Relaxed structures: InAuS3

Biaxial strain was applied to InAuS3 in the (100) plane. Positive strain is tensile. Indices refer to the conventional cell of the ordered crystal (C2/c). The atoms and the rest of the lattice relaxed, so that the only stress is the imposed one.

InAuS3 (C2/c), -2.4% biaxial strain in the (100) plane, relaxed in PBE:
{"group": "C2/c", "cell": {"a": 5.558, "b": 11.826, "c": 7.234, "beta": 109.35}, "sites": [["Au", "4b", 0, 0.5, 0], ["In", "4e", 0, 0.2194, 0.25], ["S", "4e", 0, 0.3691, 0.75], ["S", "8f", 0.189, 0.1131, 0.5754]]}

InAuS3 (C2/c), -1.2% biaxial strain in the (100) plane, relaxed in PBE:
{"group": "C2/c", "cell": {"a": 5.499, "b": 11.971, "c": 7.323, "beta": 109.38}, "sites": [["Au", "4b", 0, 0.5, 0], ["In", "4e", 0, 0.2193, 0.25], ["S", "4e", 0, 0.3725, 0.75], ["S", "8f", 0.1892, 0.1145, 0.5731]]}

InAuS3 (C2/c), +1.2% biaxial strain in the (100) plane, relaxed in PBE:
{"group": "C2/c", "cell": {"a": 5.387, "b": 12.262, "c": 7.501, "beta": 109.42}, "sites": [["Au", "4b", 0, 0.5, 0], ["In", "4e", 0, 0.2189, 0.25], ["S", "4e", 0, 0.3792, 0.75], ["S", "8f", 0.1906, 0.1174, 0.5685]]}

InAuS3 (C2/c), +2.4% biaxial strain in the (100) plane, relaxed in PBE:
{"group": "C2/c", "cell": {"a": 5.331, "b": 12.408, "c": 7.59, "beta": 109.42}, "sites": [["Au", "4b", 0, 0.5, 0], ["In", "4e", 0, 0.2186, 0.25], ["S", "4e", 0, 0.3824, 0.75], ["S", "8f", 0.1919, 0.1189, 0.5662]]}

InAuS3 (C2/c), +2.4% biaxial strain in the (100) plane, other dimensions held, relaxed in PBE:
{"group": "C2/c", "cell": {"a": 5.457, "b": 12.408, "c": 7.59, "beta": 109.84}, "sites": [["Au", "4b", 0, 0.5, 0], ["In", "4e", 0, 0.2183, 0.25], ["S", "4e", 0, 0.3818, 0.75], ["S", "8f", 0.1969, 0.1182, 0.5653]]}
